Relaxed structures: Sn2VSe3Te3

In Sn2VSe3Te3, every V atom was replaced by Ti, Zr, Nb or Ta. Each began in the structure of Sn2VSe3Te3, and the atoms and the lattice relaxed within its symmetry.

Sn2NbSe3Te3 (P3m1), held on the lattice of Sn2VSe3Te3, relaxed in PBE+D3(BJ) (GPAW):
{"group": "P3m1", "cell": {"a": 3.829, "c": 18.115}, "sites": [["Nb", "1a", 0, 0, 0.6754], ["Se", "1b", "1/3", "2/3", 0.4345], ["Se", "1b", "1/3", "2/3", 0.756], ["Se", "1c", "2/3", "1/3", 0.8965], ["Sn", "1a", 0, 0, 0.3456], ["Sn", "1a", 0, 0, 0.9841], ["Te", "1b", "1/3", "2/3", 0.0918], ["Te", "1c", "2/3", "1/3", 0.2387], ["Te", "1c", "2/3", "1/3", 0.5774]]}
